Relaxed structures: Ni2PClBr2

Sheets with different numbers of (001) layers were taken from layered Ni2PClBr2, stacked as in the bulk. Indices refer to the conventional cell of the ordered crystal (Pmm2). Each sheet stands free in vacuum, and its atoms and in-plane lattice relaxed.

A sheet of Ni2PClBr2 (Pmm2), 1 layer, spin-polarized, relaxed in PBE+D3(BJ) (VASP):
6
Lattice="3.4663 0 0 0 4.6628 0 0 0 18.2001" pbc="T T F"
Br 0 0 6.453
Ni 1.733 0 8.163
Cl 1.733 2.331 8.424
P 0 0 9.589
Ni 0 2.331 10.079
Br 1.733 2.331 11.75

A sheet of Ni2PClBr2 (Pmm2), 2 layers, spin-polarized, relaxed in PBE+D3(BJ) (VASP):
12
Lattice="3.473 0 0 0 4.6703 0 0 0 25.5749" pbc="T T F"
Br 0 0 6.41
Ni 1.737 0 8.118
Cl 1.737 2.335 8.355
P 0 0 9.539
Ni 0 2.335 10.013
Br 1.737 2.335 11.661
Br 0 0 13.903
Ni 1.737 0 15.606
Cl 1.737 2.335 15.847
P 0 0 17.033
Ni 0 2.335 17.504
Br 1.737 2.335 19.173
